Computed properties of Sc6BC (P2/m)

Sc6BC was modelled from Sc3C (R-3m) by making a 1 + 1 superlattice of C and B (11-20) planes.

VASP relaxed the cell in PBEsol, with PBE PAW potentials (B, C, Sc_sv), a 520 eV cutoff, Gaussian smearing of 0.1 eV. That geometry also served for MGGAC (VASP). A copy was also relaxed with the machine-learned potential PET-OMat-S and r2SCAN (VASP).

Computing times, on virtual CPUs of a shared Intel Xeon server
Method | k-points | One run
PBEsol (VASP) | 11×6×4 | 3 min on 2 CPUs
MGGAC (VASP) | 11×6×4 | 6.2 min on 2 CPUs
r2SCAN (VASP) | 11×6×4 | 2.8 min on 8 CPUs
PET-OMat-S | n/a | under 1 s on 1 CPU
One run is the wall time to compute the 8-atom cell from scratch, at fixed geometry with those k-points, plus any analysis of its bands, orbitals and charges, which differs between methods.

The formation energy's elemental references include diamond-cubic C. MGGAC is a meta-GGA whose exchange comes from a model hole and depends on the kinetic energy density alone. The density of states is a broadened average over interpolated bands, and can be 20% or more from the value at the Fermi level itself. A review of the runs doubts the density of states, as the average over energy may be far from the value at the Fermi level itself, and can even change the other way.

data_Sc6BC
_symmetry_space_group_name_H-M 'P2/m'
_symmetry_Int_Tables_number 10
_cell_length_a 5.971
_cell_length_b 3.214
_cell_length_c 8.382
_cell_angle_alpha 90
_cell_angle_beta 100.23
_cell_angle_gamma 90
loop_
_atom_site_label
_atom_site_fract_x
_atom_site_fract_y
_atom_site_fract_z
B1 0.5 0 0.5
C1 0 0.5 0.5
Sc1 0 0 0
Sc2 0.5 0.5 0
Sc3 0.1976 0 0.6489
Sc4 0.2681 0.5 0.34

Method | Formation energy (eV/atom) | Volume per atom (Å³) | Bulk modulus (GPa) | Density of states within 0.4 eV of E_F (states/eV per atom)
PBEsol | −0.125 | 19.79 | n/a | 1.23
PET-OMat-S | −0.146 | 20.47 | 59 | n/a
MGGAC | n/a | n/a | n/a | 0.89
r2SCAN | −0.195 | 20.65 | n/a | 1.08

It has no band gap in PBEsol, and the states at the Fermi level are mainly Sc d.

At 0 K, PET-OMat-S finds it unstable, with imaginary vibration in a supercell of 64 atoms (down to 52i cm⁻¹).